Relaxed structures: CoMn3Ni4

A uniaxial stress strained CoMn3Ni4 along [110]. Positive strain is tensile. The atoms and the rest of the lattice relaxed, so that the only stress is the imposed one.

CoMn3Ni4 (P4/mmm), +0.8% uniaxial strain along [110], spin-polarized, not the ground state, relaxed in PBEsol:
{"group": "Cmmm", "cell": {"a": 3.416, "b": 3.456, "c": 14.256}, "sites": [["Co", "2a", 0, 0, 0], ["Mn", "2d", 0, 0, 0.5], ["Mn", "4k", 0, 0, 0.2502], ["Ni", "4l", 0, 0.5, 0.1248], ["Ni", "4l", 0, 0.5, 0.375]]}

CoMn3Ni4 (P4/mmm), +1.6% uniaxial strain along [110], spin-polarized, not the ground state, relaxed in PBEsol:
{"group": "Cmmm", "cell": {"a": 3.404, "b": 3.483, "c": 14.229}, "sites": [["Co", "2a", 0, 0, 0], ["Mn", "2d", 0, 0, 0.5], ["Mn", "4k", 0, 0, 0.2502], ["Ni", "4l", 0, 0.5, 0.1248], ["Ni", "4l", 0, 0.5, 0.3751]]}

CoMn3Ni4 (P4/mmm), +2.4% uniaxial strain along [110], spin-polarized, not the ground state, relaxed in PBEsol:
{"group": "Cmmm", "cell": {"a": 3.392, "b": 3.511, "c": 14.205}, "sites": [["Co", "2a", 0, 0, 0], ["Mn", "2d", 0, 0, 0.5], ["Mn", "4k", 0, 0, 0.2502], ["Ni", "4l", 0, 0.5, 0.1247], ["Ni", "4l", 0, 0.5, 0.3751]]}

CoMn3Ni4 (P4/mmm), +2.4% uniaxial strain along [110], other dimensions held, spin-polarized, not the ground state, relaxed in PBEsol:
{"group": "Cmmm", "cell": {"a": 3.428, "b": 3.511, "c": 14.285}, "sites": [["Co", "2a", 0, 0, 0], ["Mn", "2d", 0, 0, 0.5], ["Mn", "4k", 0, 0, 0.2503], ["Ni", "4l", 0, 0.5, 0.1246], ["Ni", "4l", 0, 0.5, 0.3753]]}
